Relaxed structures: Ti3O5

Films of Ti3O5 with (001) faces were cut to different thicknesses. Each has the bulk's composition, and bare surfaces. The in-plane lattice was held at the bulk's, and all atoms relaxed.

Ti3O5 (Cmcm), relaxed in LDA (Quantum ESPRESSO):
{"group": "Cmcm", "cell": {"a": 3.736, "b": 9.68, "c": 9.72}, "sites": [["O", "4c", 0, 0.2637, 0.75], ["O", "8f", 0, 0.1807, 0.0642], ["O", "8f", 0, 0.4502, 0.1256], ["Ti", "4c", 0, 0.2988, 0.25], ["Ti", "8f", 0, 0.3694, 0.5575]]}

The (001) surface of Ti3O5 (Cmcm), 4.9 Å film, relaxed in LDA (Quantum ESPRESSO):
8
Lattice="5.1882 -0.0008 0 -1.3444 3.4854 0 0 0 16.7416" pbc="T T F"
O 3.953 1.525 6.833
O 1.49 0.575 6.921
Ti 0.409 2.16 7.025
Ti 3.034 1.17 8.371
O 1.837 2.711 8.371
Ti 0.409 2.16 9.716
O 1.49 0.575 9.821
O 3.953 1.525 9.909

The (001) surface of Ti3O5 (Cmcm), 9.7 Å film, relaxed in LDA (Quantum ESPRESSO):
16
Lattice="5.1882 -0.0008 0 -1.3444 3.4854 0 0 0 21.6041" pbc="T T F"
O 1.683 0.649 6.556
Ti 0.604 2.235 6.88
O 4.167 1.607 7.092
Ti 2.785 1.074 8.234
O 1.65 2.638 8.509
O 4.119 1.589 9.593
O 1.63 0.629 10.078
Ti 0.553 2.215 10.346
Ti 3.29 1.269 11.258
O 2.214 2.856 11.526
O -0.275 1.896 12.011
O 2.194 0.846 13.095
Ti 1.059 2.41 13.37
O -0.324 1.877 14.512
Ti 3.239 1.249 14.724
O 2.161 2.835 15.049

The (001) surface of Ti3O5 (Cmcm), 14.6 Å film, relaxed in LDA (Quantum ESPRESSO):
24
Lattice="5.1882 -0.0008 0 -1.3444 3.4854 0 0 0 26.4667" pbc="T T F"
O 1.639 0.632 6.547
Ti 0.564 2.219 6.876
O 4.125 1.591 7.102
Ti 2.74 1.057 8.227
O 1.6 2.619 8.514
O 4.066 1.568 9.6
O 1.599 0.617 10.112
Ti 0.515 2.201 10.317
Ti 3.273 1.263 11.284
O 2.194 2.848 11.522
O -0.303 1.885 12.021
O 2.24 0.864 13.233
Ti 1.059 2.41 13.233
O -0.303 1.885 14.446
O 2.194 2.848 14.945
Ti 3.273 1.263 15.183
Ti 0.515 2.201 16.15
O 1.599 0.617 16.354
O 4.066 1.568 16.867
O 1.6 2.619 17.953
Ti 2.74 1.057 18.239
O 4.125 1.591 19.365
Ti 0.564 2.219 19.591
O 1.639 0.632 19.92
